Relaxed structures from a DFT study of Al on Si's site in ZrSiO4 (I41/amd)

They can include metastable forms and reference structures, such as a clean host or a free molecule. Learned potentials proposed many of the starting structures, and made any amorphous part.

A periodic cell (AlO64Si15Zr16, charge -1), relaxed in r2SCAN:
96
Lattice="6.6226 -6.6226 5.988 6.6226 6.6226 5.988 -6.6226 -6.6226 5.988" pbc="T T T"
O -1.223 -1.646 2.674
O 1.223 -1.645 2.673
Si 0 -1.654 3.739
Zr 3.281 1.655 3.769
O 3.309 -2.877 4.17
O 3.32 -0.439 4.17
O 0.001 -2.882 4.805
O -0.001 -0.451 4.828
Zr 0 -4.968 5.24
Si 3.311 -1.657 5.239
O -4.517 -4.968 5.652
O -2.086 -4.967 5.673
O 2.087 -4.968 5.674
O 4.517 -4.966 5.653
O 2.096 1.656 5.718
O 4.538 1.655 5.677
O 2.092 -1.658 6.309
O 4.527 -1.65 6.31
Si -3.313 -4.967 6.741
Si 3.313 -4.967 6.742
Zr 0.001 -1.657 6.731
Zr 6.623 -1.686 6.711
Zr 6.622 4.997 6.711
Si 3.328 1.656 6.759
O 6.621 -6.23 7.06
O 6.625 -3.704 7.063
O 0 -6.185 7.158
O 0 -3.75 7.158
O 6.623 0.431 7.165
O 6.624 2.88 7.166
O -3.32 -6.191 7.805
O 3.321 -6.191 7.806
O -3.322 -3.745 7.806
O 3.321 -3.744 7.806
O 3.331 0.431 7.824
O 3.332 2.88 7.824
Zr -3.317 -8.272 8.235
Zr 3.317 -8.272 8.232
Si 0 -4.968 8.238
Al 6.623 -4.967 8.234
Zr 3.318 -1.662 8.235
Si 6.623 1.655 8.228
O -1.224 -8.26 8.642
O 1.225 -8.26 8.643
O -1.224 -1.676 8.644
O 1.224 -1.676 8.644
O 5.399 -1.665 8.661
O 7.846 -1.664 8.661
O -1.223 -4.967 9.302
O 1.223 -4.967 9.303
O 5.406 1.655 9.309
O 7.841 1.655 9.309
O 5.359 -4.968 9.408
O 7.886 -4.973 9.407
Si 0 -8.263 9.708
Si 0 -1.672 9.71
Si 6.623 -1.658 9.726
Zr 3.312 1.655 9.737
Zr 9.935 1.655 9.737
Zr 3.341 -4.968 9.756
O 3.314 -9.499 10.158
O 3.305 -7.063 10.158
O 3.304 -2.872 10.158
O 9.941 -2.872 10.158
O 3.313 -0.435 10.159
O 9.934 -0.435 10.159
O 0 -9.494 10.75
O 0 -7.053 10.79
O 0 -2.882 10.791
O 6.624 -2.862 10.814
O 0.001 -0.439 10.75
O 6.622 -0.432 10.794
Zr 0 -11.588 11.241
Si 3.313 -8.279 11.228
Zr 0 -4.968 11.229
Zr 6.624 -4.967 11.214
Si 3.312 -1.655 11.228
Si 9.934 -1.656 11.228
O 2.086 -4.968 11.665
O 4.528 -4.968 11.706
O 2.096 -8.271 12.298
O 4.532 -8.281 12.298
O 2.096 -1.663 12.298
O 4.532 -1.655 12.297
O 8.714 -1.654 12.297
O 11.151 -1.664 12.298
Si 3.296 -4.968 12.747
Zr 6.624 -1.656 12.718
O 6.623 -6.197 13.16
O 6.623 -3.739 13.16
O 3.292 -6.192 13.812
O 3.292 -3.743 13.812
Zr 3.305 -8.286 14.223
Si 6.623 -4.968 14.222
O 5.394 -4.968 15.283
O 7.852 -4.967 15.284

A periodic cell (AlO64Si15Zr16, charge +1), relaxed in r2SCAN:
96
Lattice="6.6226 -6.6226 5.988 6.6226 6.6226 5.988 -6.6226 -6.6226 5.988" pbc="T T T"
O -1.251 -1.772 2.724
O 1.184 -1.608 2.668
Si -0.015 -1.659 3.773
Zr 3.384 1.652 3.805
O 3.293 -2.872 4.137
O 3.302 -0.44 4.187
O 0.033 -2.879 4.84
O 0.002 -0.441 4.85
Zr 0.01 -4.958 5.238
Si 3.298 -1.67 5.24
O 4.526 -4.968 5.624
O 2.089 -4.936 5.638
O -2.122 -4.965 5.669
O 4.593 1.66 5.697
O -4.613 -5.063 5.766
O 2.162 1.635 5.768
O 2.094 -1.677 6.34
O 4.53 -1.665 6.291
Si 3.31 -4.982 6.703
Zr 6.62 -1.588 6.672
Si -3.326 -4.982 6.76
Zr 0.002 -1.651 6.776
Si 3.4 1.64 6.794
Zr 6.574 4.918 6.808
O 6.671 -3.634 6.953
O 0.001 -6.165 7.139
O 0.007 -3.728 7.171
O 6.648 0.469 7.154
O 6.64 2.886 7.169
O 6.111 -6.141 7.612
O -3.304 -6.187 7.846
O 3.201 -6.218 7.754
O 3.36 -3.784 7.809
O -3.349 -3.746 7.813
O 3.389 0.42 7.854
O 3.367 2.858 7.857
Zr -3.323 -8.281 8.22
Zr 3.284 -8.308 8.234
Si 0.009 -4.954 8.221
Al 6.923 -4.68 8.227
Zr 3.31 -1.668 8.241
Si 6.637 1.662 8.244
O -1.234 -8.201 8.611
O 1.204 -8.221 8.608
O 5.404 -1.648 8.621
O 7.844 -1.698 8.653
O -1.211 -1.581 8.699
O 1.218 -1.596 8.719
O 5.455 -5.476 8.855
O 1.235 -4.952 9.294
O -1.185 -4.944 9.31
O 5.424 1.655 9.324
O 7.863 1.661 9.294
O 7.96 -4.908 9.513
Si -0.013 -8.19 9.671
Zr 3.268 -5.018 9.659
Si 6.609 -1.671 9.707
Zr 9.937 1.657 9.687
Si -0.005 -1.572 9.798
Zr 3.328 1.632 9.76
O 3.318 -7.085 10.126
O 3.312 -2.906 10.141
O 3.245 -9.529 10.19
O 9.992 -2.872 10.156
O 3.298 -0.456 10.169
O 9.911 -0.429 10.155
O -0.017 -9.429 10.695
O 6.528 -2.951 10.712
O 0.006 -6.997 10.77
O -0.009 -2.828 10.834
O 6.627 -0.464 10.795
O -0.027 -0.374 10.938
Zr -0.033 -11.447 11.144
Si 3.311 -8.287 11.229
Zr 0.046 -4.923 11.225
Si 3.281 -1.686 11.227
Si 9.927 -1.657 11.224
Zr 6.764 -4.999 11.308
O 4.596 -4.992 11.516
O 2.141 -4.977 11.618
O 4.54 -8.302 12.298
O 2.095 -8.224 12.297
O 2.059 -1.656 12.311
O 4.511 -1.667 12.285
O 8.685 -1.722 12.264
O 11.128 -1.651 12.328
Si 3.397 -4.972 12.655
Zr 6.598 -1.639 12.691
O 6.653 -3.731 13.137
O 6.663 -6.171 13.171
O 3.372 -3.75 13.735
O 3.386 -6.179 13.753
Zr 3.32 -8.271 14.219
Si 6.654 -4.938 14.22
O 5.419 -4.928 15.269
O 7.859 -4.941 15.305

A periodic cell (AlO64Si15Zr16, atomic moments summing to 0.9 μB), relaxed in r2SCAN:
96
Lattice="6.6226 -6.6226 5.988 6.6226 6.6226 5.988 -6.6226 -6.6226 5.988" pbc="T T T"
O -1.224 -1.646 2.671
O 1.224 -1.645 2.671
Si 0 -1.654 3.736
Zr 3.291 1.655 3.769
O 3.31 -2.878 4.171
O 3.319 -0.438 4.171
O 0.001 -2.881 4.803
O -0.001 -0.446 4.823
Zr 0 -4.968 5.24
Si 3.311 -1.657 5.239
O -4.521 -4.968 5.657
O -2.087 -4.967 5.675
O 2.087 -4.967 5.675
O 4.522 -4.966 5.658
O 2.096 1.655 5.717
O 4.539 1.655 5.676
O 2.091 -1.657 6.308
O 4.529 -1.65 6.309
Si -3.312 -4.967 6.743
Si 3.313 -4.967 6.744
Zr 0.001 -1.659 6.73
Zr 6.623 -1.676 6.711
Zr 6.622 4.987 6.709
Si 3.329 1.656 6.758
O 6.621 -6.23 7.062
O 6.624 -3.704 7.063
O 0 -6.186 7.157
O 0.001 -3.749 7.157
O 6.623 0.432 7.167
O 6.624 2.879 7.167
O -3.32 -6.191 7.808
O 3.321 -6.191 7.808
O -3.322 -3.744 7.808
O 3.321 -3.744 7.808
O 3.332 0.431 7.823
O 3.332 2.879 7.824
Zr -3.315 -8.274 8.235
Zr 3.315 -8.274 8.232
Si 0 -4.968 8.235
Al 6.623 -4.967 8.234
Zr 3.316 -1.66 8.235
Si 6.623 1.655 8.232
O -1.224 -8.259 8.644
O 1.224 -8.259 8.644
O -1.224 -1.676 8.644
O 1.224 -1.676 8.644
O 5.399 -1.666 8.659
O 7.847 -1.665 8.66
O -1.222 -4.967 9.301
O 1.223 -4.967 9.301
O 5.405 1.655 9.311
O 7.842 1.655 9.311
O 5.36 -4.968 9.405
O 7.886 -4.97 9.404
Si 0 -8.263 9.71
Si 0 -1.673 9.71
Si 6.623 -1.657 9.724
Zr 3.314 1.655 9.737
Zr 9.933 1.655 9.738
Zr 3.331 -4.967 9.757
O 3.313 -9.5 10.159
O 3.306 -7.062 10.159
O 3.305 -2.874 10.159
O 9.941 -2.874 10.159
O 3.313 -0.434 10.16
O 9.934 -0.434 10.16
O 0 -9.495 10.752
O 0 -7.052 10.791
O 0 -2.883 10.791
O 6.623 -2.866 10.81
O 0.001 -0.44 10.751
O 6.622 -0.432 10.793
Zr 0 -11.59 11.234
Si 3.313 -8.28 11.228
Zr 0.001 -4.968 11.229
Zr 6.624 -4.966 11.22
Si 3.313 -1.655 11.228
Si 9.933 -1.655 11.228
O 2.085 -4.968 11.664
O 4.528 -4.968 11.705
O 2.095 -8.272 12.297
O 4.533 -8.28 12.297
O 2.095 -1.663 12.298
O 4.533 -1.656 12.297
O 8.713 -1.655 12.296
O 11.152 -1.663 12.297
Si 3.295 -4.968 12.746
Zr 6.624 -1.654 12.719
O 6.623 -6.196 13.159
O 6.623 -3.739 13.159
O 3.292 -6.192 13.812
O 3.291 -3.743 13.812
Zr 3.307 -8.284 14.223
Si 6.623 -4.968 14.222
O 5.395 -4.968 15.284
O 7.852 -4.968 15.284

A periodic cell (AlO168Si41Zr42, charge -1), relaxed in r2SCAN:
252
Lattice="-13.2452 0 5.988 -6.6226 -13.2452 0 3.3113 3.3113 14.9701" pbc="T T T"
O -4.524 -8.267 0.316
Si -3.311 -4.967 0.748
O -6.623 -12.855 1.068
O -6.623 -10.324 1.068
O -9.928 -12.813 1.82
O -3.309 -6.186 1.821
O -3.313 -3.747 1.82
Al -6.624 -11.589 2.245
Si -6.622 -4.972 2.24
Zr -3.304 -1.648 2.244
O -7.845 -8.283 2.671
O -5.4 -8.282 2.671
O -5.401 -1.657 2.669
O -1.222 -1.651 2.671
O -12.028 -11.589 3.324
O -7.842 -4.965 3.315
O -5.403 -4.965 3.315
O -7.888 -11.589 3.423
Si -6.622 -8.277 3.739
Zr -9.932 -4.968 3.741
Zr -3.311 -4.966 3.739
Si -6.619 -1.656 3.742
Zr -9.898 -11.59 3.772
O -9.944 -9.49 4.175
O -9.932 -7.054 4.172
O -3.313 -7.053 4.172
O -9.928 -2.878 4.162
O -3.31 -2.88 4.171
O -3.322 -0.444 4.174
O -13.244 -9.495 4.816
O -6.622 -9.48 4.83
O -13.243 -7.057 4.815
O -6.623 -7.051 4.808
O -6.62 -2.876 4.814
O -0.001 -0.453 4.829
O -6.621 -0.438 4.815
Zr -13.242 -11.589 5.241
Zr -6.624 -11.589 5.219
Si -9.936 -8.274 5.245
Zr -13.245 -4.963 5.244
Zr -6.623 -4.968 5.233
Si -9.93 -1.658 5.235
Si -3.314 -1.661 5.243
O -17.758 -11.59 5.65
O -15.328 -11.589 5.671
O -11.162 -11.589 5.682
O -8.721 -11.589 5.718
O -11.151 -4.966 5.664
O -8.713 -4.964 5.665
O -4.532 -4.966 5.665
O -2.091 -4.967 5.665
O -15.333 -8.278 6.308
O -11.155 -8.272 6.318
O -8.718 -8.274 6.319
O -4.527 -8.273 6.319
O -11.147 -1.666 6.304
O -8.71 -1.656 6.307
O -4.533 -1.661 6.316
O -2.095 -1.66 6.318
Si -16.554 -11.589 6.74
Zr -13.246 -8.28 6.739
Zr -6.623 -8.283 6.731
Si -9.933 -4.963 6.737
Si -3.312 -4.966 6.734
Zr -6.624 -1.65 6.737
Zr -13.245 -1.619 6.708
Si -9.95 -11.588 6.761
O -13.245 -10.368 7.168
O -6.627 -10.363 7.171
O -13.245 -6.19 7.163
O -6.627 -6.185 7.157
O -13.246 -3.75 7.155
O -6.626 -3.746 7.159
O -6.623 0.436 7.167
O -0.003 0.43 7.171
O -16.561 -10.366 7.808
O -9.954 -10.366 7.83
O -9.935 -6.183 7.81
O -3.31 -6.185 7.808
O -9.932 -3.745 7.81
O -3.313 -3.748 7.808
O -9.938 0.434 7.807
O -3.332 0.434 7.829
Si -13.252 -11.589 8.24
Si -6.626 -11.589 8.231
Zr -16.564 -8.285 8.233
Zr -9.936 -8.277 8.236
Zr -3.311 -8.279 8.24
Si -13.246 -4.962 8.229
Si -6.626 -4.967 8.229
Zr -3.313 -1.652 8.235
Zr -9.942 -1.647 8.233
O -14.466 -8.275 8.659
O -12.026 -8.275 8.664
O -7.844 -8.274 8.661
O -5.403 -8.275 8.659
O -7.845 -1.658 8.657
O -5.405 -1.657 8.661
O -1.221 -1.659 8.659
O -12.023 -1.65 8.659
O -14.466 -11.589 9.313
O -12.029 -11.589 9.312
O -14.465 -4.969 9.304
O -12.026 -4.969 9.304
O -7.844 -4.967 9.304
O -5.406 -4.967 9.299
O -1.224 1.656 9.308
O 1.219 1.656 9.302
O -18.604 -11.59 9.41
Si -13.249 -8.276 9.733
Si -6.623 -8.278 9.73
Zr -9.938 -4.963 9.729
Zr -3.311 -4.965 9.725
Si -13.245 -1.656 9.726
Si -6.627 -1.655 9.73
Si 0 -1.656 9.729
Zr -3.317 1.657 9.736
Zr -16.594 -11.589 9.758
O -3.312 -2.871 10.149
O -16.547 -9.49 10.163
O -9.933 -9.494 10.163
O -9.934 -7.056 10.157
O -3.31 -7.056 10.153
O -9.936 -2.879 10.16
O -9.924 -0.443 10.162
O -3.312 -0.436 10.161
O -13.246 -9.494 10.807
O -6.625 -9.498 10.801
O -13.247 -7.057 10.806
O -6.625 -7.057 10.8
O -13.245 -2.883 10.795
O -6.628 -2.876 10.8
O -6.624 -0.438 10.805
O -0.002 -0.437 10.801
Zr -13.254 -11.589 11.222
Si -16.555 -8.272 11.232
Si -9.933 -8.274 11.232
Si -3.311 -8.276 11.23
Zr -13.246 -4.964 11.222
Zr -6.623 -4.966 11.225
Si -9.932 -1.659 11.232
Si -3.311 -1.658 11.229
Zr -0.001 1.656 11.22
O -4.533 -4.947 11.63
O -2.088 -4.947 11.63
O 2.09 1.635 11.633
O -17.771 -11.589 11.705
O -15.329 -11.589 11.67
O -11.154 -4.969 11.653
O -8.716 -4.967 11.65
O -4.533 1.656 11.654
O -2.095 1.655 11.653
O -15.335 -8.272 12.305
O -11.153 -8.274 12.303
O -8.714 -8.275 12.304
O -4.537 -8.275 12.29
O -11.15 -1.66 12.306
O -8.712 -1.661 12.304
O -4.532 -1.658 12.298
O -2.09 -1.658 12.298
Zr -13.246 -8.279 12.726
Zr -6.617 -8.278 12.73
Si -9.934 -4.968 12.724
Si -3.311 -4.951 12.699
Zr -6.622 -1.656 12.724
Zr 0.001 -1.656 12.722
Zr -13.246 -1.649 12.717
Si -9.92 1.655 12.747
Si -3.314 1.654 12.726
O -6.626 -10.374 13.141
O -13.241 -6.186 13.148
O -6.626 -6.183 13.142
O -13.242 -3.747 13.146
O -6.627 -3.746 13.144
O -0.004 0.434 13.143
O -13.24 -10.368 13.151
O -6.618 0.435 13.15
O -3.311 -6.179 13.742
O -16.537 -10.368 13.816
O -9.936 -10.37 13.796
O -9.935 -6.188 13.796
O -9.934 -3.751 13.798
O -3.311 -3.739 13.778
O -9.914 0.432 13.815
O -3.313 0.434 13.797
Zr -9.93 -8.279 14.228
Zr -3.31 -8.278 14.242
Si -13.241 -4.966 14.218
Si -6.627 -4.966 14.217
Zr -9.932 -1.659 14.223
Zr -3.31 -1.662 14.226
Si -6.618 1.656 14.22
Si -0.004 1.654 14.216
O -14.464 -8.275 14.647
O -12.024 -8.277 14.645
O -5.42 -8.278 14.631
O -12.025 -1.659 14.647
O -7.841 -1.662 14.648
O -5.403 -1.657 14.644
O -1.218 -1.653 14.644
O -7.849 -8.279 14.654
O -14.462 -4.966 15.287
O -12.023 -4.966 15.293
O -7.846 -4.969 15.289
O -5.41 -4.957 15.286
O 1.213 1.645 15.285
O -7.835 1.655 15.294
O -5.399 1.655 15.293
O -1.224 1.657 15.288
Si -13.244 -8.278 15.718
Si -6.622 -8.279 15.723
Zr -9.93 -4.972 15.72
Zr -3.311 -5.004 15.69
Si -6.621 -1.66 15.719
Zr -9.932 1.653 15.719
Zr -3.307 1.656 15.72
O -16.556 -9.498 16.146
O -9.936 -9.498 16.146
O -9.937 -7.06 16.145
O -9.933 -2.88 16.143
O -3.31 -2.873 16.137
O -9.933 -0.445 16.142
O -3.311 -0.433 16.144
O -13.242 -9.499 16.788
O -13.242 -7.057 16.788
O -6.618 -7.056 16.79
O -13.243 -2.876 16.788
O -6.622 -2.878 16.793
O -6.619 -0.438 16.788
Si -9.93 -8.279 17.221
Zr -13.244 -4.968 17.214
Zr -6.614 -4.976 17.216
Si -9.933 -1.661 17.217
Zr -6.619 1.655 17.213
O -11.15 -4.966 17.639
O -8.712 -4.965 17.639
O -8.711 1.635 17.621
O -4.527 1.655 17.639
O -15.33 -8.276 18.278
O -11.156 -8.278 18.288
O -11.155 -1.662 18.285
O -8.712 -1.661 18.287
Zr -13.247 -8.279 18.72
Si -9.93 -4.965 18.713
Si -9.934 1.64 18.69
O -13.241 -6.183 19.131
O -13.24 -3.746 19.132
O -6.619 2.871 19.13
O -9.934 2.869 19.731
O -9.934 0.426 19.767
Si -13.24 -4.965 20.205
O -12.026 -1.658 20.632

A periodic cell (AlO64Si15Zr16, charge -1), relaxed in HSE06:
96
Lattice="6.6226 -6.6226 5.988 6.6226 6.6226 5.988 -6.6226 -6.6226 5.988" pbc="T T T"
O -1.218 -1.645 2.669
O 1.219 -1.644 2.669
Si 0 -1.656 3.738
Zr 3.277 1.655 3.772
O 3.31 -2.872 4.166
O 3.318 -0.444 4.165
O 0 -2.878 4.811
O 0 -0.457 4.832
Zr 0.001 -4.968 5.24
Si 3.311 -1.657 5.239
O -4.511 -4.968 5.648
O 4.511 -4.967 5.648
O -2.09 -4.967 5.669
O 2.09 -4.968 5.669
O 2.101 1.655 5.714
O 4.534 1.655 5.673
O 2.096 -1.657 6.314
O 4.523 -1.651 6.314
Si -3.311 -4.968 6.741
Si 3.312 -4.968 6.741
Zr 0.001 -1.655 6.731
Zr 6.623 -1.691 6.708
Zr 6.623 5.001 6.708
Si 3.328 1.655 6.758
O 6.622 -6.23 7.048
O 6.624 -3.704 7.048
O 0 -6.182 7.153
O 0 -3.753 7.152
O 6.623 0.437 7.162
O 6.623 2.874 7.162
O -3.322 -6.186 7.81
O 3.323 -6.186 7.81
O -3.323 -3.749 7.81
O 3.323 -3.749 7.81
O 3.331 0.436 7.829
O 3.331 2.875 7.829
Zr -3.317 -8.273 8.234
Zr 3.318 -8.273 8.233
Si 0 -4.967 8.237
Al 6.623 -4.967 8.234
Zr 3.318 -1.663 8.234
Si 6.623 1.655 8.231
O -1.219 -8.26 8.639
O 1.22 -8.259 8.639
O -1.219 -1.676 8.638
O 1.22 -1.676 8.639
O 5.404 -1.668 8.658
O 7.842 -1.667 8.657
O -1.218 -4.967 9.306
O 1.219 -4.967 9.306
O 5.409 1.655 9.315
O 7.837 1.655 9.315
O 5.36 -4.967 9.419
O 7.886 -4.969 9.419
Si 0 -8.263 9.71
Si 0 -1.673 9.709
Si 6.623 -1.656 9.727
Zr 3.311 1.655 9.737
Zr 9.935 1.655 9.737
Zr 3.347 -4.967 9.759
O 3.313 -9.494 10.154
O 3.306 -7.067 10.153
O 3.306 -2.868 10.154
O 9.94 -2.868 10.153
O 3.313 -0.44 10.154
O 9.933 -0.44 10.154
O 0 -9.49 10.754
O 0 -7.057 10.795
O 0 -2.878 10.795
O 6.623 -2.856 10.819
O 0.001 -0.445 10.754
O 6.622 -0.435 10.799
Zr 0 -11.59 11.241
Si 3.312 -8.279 11.228
Zr 0 -4.967 11.228
Zr 6.623 -4.968 11.215
Si 3.312 -1.655 11.228
Si 9.934 -1.655 11.228
O 2.09 -4.968 11.661
O 4.522 -4.968 11.702
O 2.1 -8.273 12.302
O 4.527 -8.281 12.302
O 2.1 -1.661 12.302
O 4.527 -1.655 12.302
O 8.719 -1.654 12.302
O 11.146 -1.662 12.302
Si 3.295 -4.968 12.746
Zr 6.623 -1.657 12.719
O 6.623 -6.192 13.156
O 6.623 -3.743 13.156
O 3.292 -6.187 13.817
O 3.292 -3.748 13.817
Zr 3.305 -8.285 14.222
Si 6.623 -4.967 14.222
O 5.398 -4.967 15.288
O 7.848 -4.967 15.288

A periodic cell (AlO64Si15Zr16, net moment 1 μB), relaxed in HSE06:
96
Lattice="6.6226 -6.6226 5.988 6.6226 6.6226 5.988 -6.6226 -6.6226 5.988" pbc="T T T"
O -1.208 -1.65 2.649
O 1.209 -1.648 2.649
Si 0.001 -1.651 3.738
Zr 3.294 1.653 3.777
O 3.322 -2.883 4.171
O 3.31 -0.453 4.163
O 0.001 -2.875 4.806
O 0 -0.449 4.824
Zr 0 -4.962 5.244
Si 3.31 -1.662 5.243
O -4.556 -5.016 5.689
O -2.111 -4.963 5.661
O 2.114 -4.963 5.66
O 4.557 -5.016 5.69
O 4.542 1.65 5.672
O 2.105 1.653 5.713
O 2.095 -1.662 6.319
O 4.527 -1.651 6.312
Si -3.318 -4.974 6.749
Si 3.32 -4.974 6.749
Zr 0.001 -1.65 6.737
Zr 6.624 -1.668 6.702
Zr 6.624 4.846 6.706
Si 3.333 1.652 6.757
O 6.624 -3.702 7.006
O 0.001 -6.172 7.14
O 6.623 -6.217 7.142
O 0.001 -3.748 7.151
O 6.624 0.422 7.16
O 6.624 2.839 7.162
O -3.324 -6.191 7.819
O 3.325 -6.19 7.819
O -3.325 -3.752 7.812
O 3.326 -3.751 7.813
O 3.335 0.436 7.832
O 3.345 2.874 7.827
Zr -3.306 -8.277 8.236
Zr 3.307 -8.277 8.237
Si 0.001 -4.963 8.23
Zr 3.314 -1.664 8.236
Si 6.624 1.622 8.242
Al 6.623 -4.82 8.292
O -1.219 -8.245 8.625
O 1.22 -8.245 8.625
O -1.216 -1.656 8.653
O 1.218 -1.656 8.653
O 5.406 -1.675 8.653
O 7.841 -1.676 8.653
O -1.215 -4.971 9.303
O 1.217 -4.971 9.303
O 5.409 1.646 9.317
O 7.838 1.646 9.318
O 5.351 -4.947 9.42
O 7.896 -4.948 9.42
Si 0.001 -8.246 9.688
Si 6.623 -1.653 9.725
Si 0.001 -1.646 9.727
Zr 3.319 1.646 9.73
Zr 9.929 1.646 9.729
Zr 3.331 -4.97 9.767
O 3.302 -9.506 10.159
O 3.315 -7.075 10.151
O 3.291 -2.869 10.157
O 9.957 -2.869 10.157
O 3.313 -0.439 10.155
O 9.934 -0.439 10.154
O 0.001 -9.476 10.726
O 0 -7.055 10.789
O 0 -2.882 10.795
O 6.623 -2.856 10.816
O 0 -0.44 10.809
O 6.624 -0.432 10.798
Zr 0.001 -11.526 11.158
Si 3.314 -8.285 11.23
Zr 0.001 -4.99 11.207
Zr 6.623 -4.968 11.234
Si 3.305 -1.654 11.227
Si 9.942 -1.654 11.227
O 2.082 -4.973 11.661
O 4.519 -4.97 11.702
O 2.097 -8.273 12.299
O 4.529 -8.285 12.307
O 4.518 -1.658 12.303
O 8.73 -1.658 12.303
O 2.083 -1.646 12.301
O 11.164 -1.646 12.302
Si 3.292 -4.97 12.746
Zr 6.623 -1.65 12.704
O 6.624 -3.735 13.148
O 6.624 -6.186 13.151
O 3.29 -6.187 13.82
O 3.278 -3.748 13.815
Zr 3.31 -8.287 14.222
Si 6.624 -4.959 14.208
O 5.401 -4.955 15.282
O 7.846 -4.955 15.282

A periodic cell (AlO64Si15Zr16, charge +1), relaxed in HSE06:
96
Lattice="6.6226 -6.6226 5.988 6.6226 6.6226 5.988 -6.6226 -6.6226 5.988" pbc="T T T"
O -1.245 -1.773 2.716
O 1.18 -1.614 2.661
Si -0.015 -1.657 3.771
Zr 3.371 1.654 3.805
O 3.293 -2.869 4.132
O 3.303 -0.441 4.183
O 0.031 -2.875 4.842
O 0.006 -0.443 4.856
Zr 0.009 -4.958 5.238
Si 3.299 -1.67 5.239
O 4.524 -4.963 5.62
O 2.092 -4.938 5.636
O -4.606 -5.054 5.749
O -2.127 -4.966 5.663
O 4.588 1.659 5.693
O 2.165 1.637 5.773
O 2.099 -1.675 6.346
O 4.527 -1.665 6.294
Si 3.311 -4.982 6.705
Zr 6.623 -1.597 6.672
Si -3.329 -4.979 6.757
Zr 0.003 -1.655 6.774
Si 3.402 1.641 6.799
Zr 6.574 4.903 6.805
O 6.688 -3.636 6.944
O -0.004 -6.159 7.133
O 6.648 0.465 7.15
O 0.002 -3.732 7.167
O 6.641 2.876 7.166
O 6.112 -6.132 7.624
O -3.314 -6.181 7.846
O 3.197 -6.212 7.762
O 3.354 -3.788 7.816
O -3.347 -3.748 7.816
O 3.385 0.423 7.862
O 3.367 2.857 7.863
Zr -3.323 -8.277 8.22
Zr 3.287 -8.303 8.233
Si 0 -4.954 8.221
Al 6.923 -4.673 8.23
Zr 3.314 -1.668 8.245
Si 6.637 1.654 8.244
O -1.231 -8.206 8.603
O 1.203 -8.223 8.601
O 5.409 -1.659 8.62
O 7.842 -1.695 8.649
O -1.205 -1.586 8.695
O 1.214 -1.602 8.713
O 5.46 -5.477 8.842
O 1.222 -4.95 9.299
O -1.189 -4.943 9.317
O 5.431 1.651 9.331
O 7.86 1.657 9.299
O 7.955 -4.897 9.521
Si -0.013 -8.189 9.665
Zr 3.249 -5.018 9.661
Si 6.612 -1.673 9.709
Zr 9.937 1.658 9.69
Si -0.003 -1.574 9.799
Zr 3.334 1.633 9.761
O 3.315 -7.087 10.121
O 3.31 -2.902 10.136
O 9.916 -0.43 10.148
O 3.253 -9.523 10.183
O 9.988 -2.867 10.154
O 3.301 -0.46 10.163
O -0.016 -9.426 10.691
O 6.538 -2.946 10.722
O 0.005 -7.003 10.772
O -0.01 -2.829 10.839
O 6.626 -0.469 10.801
O -0.023 -0.381 10.943
Zr -0.029 -11.446 11.136
Si 3.314 -8.286 11.229
Zr 0.038 -4.932 11.227
Si 3.282 -1.686 11.226
Si 9.928 -1.654 11.223
Zr 6.767 -4.996 11.316
O 4.588 -4.991 11.511
O 2.139 -4.978 11.614
O 4.538 -8.297 12.304
O 2.101 -8.226 12.299
O 2.066 -1.659 12.317
O 4.508 -1.666 12.29
O 8.692 -1.714 12.27
O 11.127 -1.652 12.332
Si 3.395 -4.971 12.654
Zr 6.601 -1.635 12.691
O 6.656 -3.734 13.134
O 6.667 -6.167 13.168
O 3.366 -3.754 13.74
O 3.382 -6.174 13.758
Zr 3.32 -8.271 14.22
Si 6.654 -4.937 14.22
O 5.424 -4.925 15.273
O 7.857 -4.937 15.307
